Crystal record: Ir3NiAu (P2/c)

Ir3NiAu was derived from Ir3Cu2 (R-3m) by replacing Cu by Ni, then making a 2 + 2 superlattice of Ni and Au (11-20) planes ({110} on the underlying cubic axes).

r2SCAN: meta-GGA DFT (VASP), gave the structure
PBEsol: plane-wave DFT (VASP), relaxed for itself

Computing times, on virtual CPUs of a shared Intel Xeon server
Method | k-points | One run
r2SCAN (VASP) | 7×6×3 | not given
PBEsol (VASP) | 7×6×3 | not given
PBEsol+DMFT (w2dynamics) | 8×6×4 | 28 min on 16 CPUs
One run is the wall time to compute the 20-atom cell from scratch, at fixed geometry with those k-points, plus any analysis of its bands, orbitals and charges, which differs between methods. DMFT's k-points and times are for primitive cells, which can have fewer atoms, and one run covers its bands and all the iterations of its loop.

In a related crystal, the spin moment per atom still moved on a denser k-mesh. r2SCAN tends to overstate a metal's moments. The spins were started parallel, and another order may lie lower.

The crystal is monoclinic (P2/c). Its primitive cell in POSCAR format:
Ir3NiAu
1.0
-0.6868 4.6672 0
0 0 5.4588
11.2256 0.0582 0
Au Ni Ir
4 4 12
Direct
0.4021 0.9877 0.2007
0.9021 0.2623 0.2007
0.5979 0.9877 0.7993
0.0979 0.2623 0.7993
0.4009 0.5042 0.1976
0.9009 0.7458 0.1976
0.5991 0.5042 0.8024
0.0991 0.7458 0.8024
0 0.993 0
0 0.5102 0
0.5 0.257 0
0.5 0.7398 0
0.1968 0.9968 0.5961
0.2029 0.5049 0.5984
0.6968 0.2532 0.5961
0.7029 0.7451 0.5984
0.8032 0.9968 0.4039
0.7971 0.5049 0.4016
0.3032 0.2532 0.4039
0.2971 0.7451 0.4016

Property | Method and value
Formation energy (eV/atom) | r2SCAN gives 0.172, PBEsol gives 0.170
Spin moment per atom (μB) | r2SCAN gives 0.24, PBEsol gives 0.00
Volume per atom (Å³) | r2SCAN gives 14.31, PBEsol gives 13.98

It has no band gap in r2SCAN, and the states at the Fermi level are mainly Ir d and Ni d. Dynamical mean-field theory (PBEsol+DMFT in w2dynamics; U = 8.5 eV and J = 0.93 eV on Ni d) describes the paramagnet at 600 K. Such results depend on U and J. The paramagnet is a Fermi liquid. It has a mass enhancement of 1.3 and no large unscreened d moment.

At 0 K, the machine-learned potential PET-OMat-S finds no imaginary vibration in a supercell of 80 atoms. In r2SCAN it is unstable against its elements.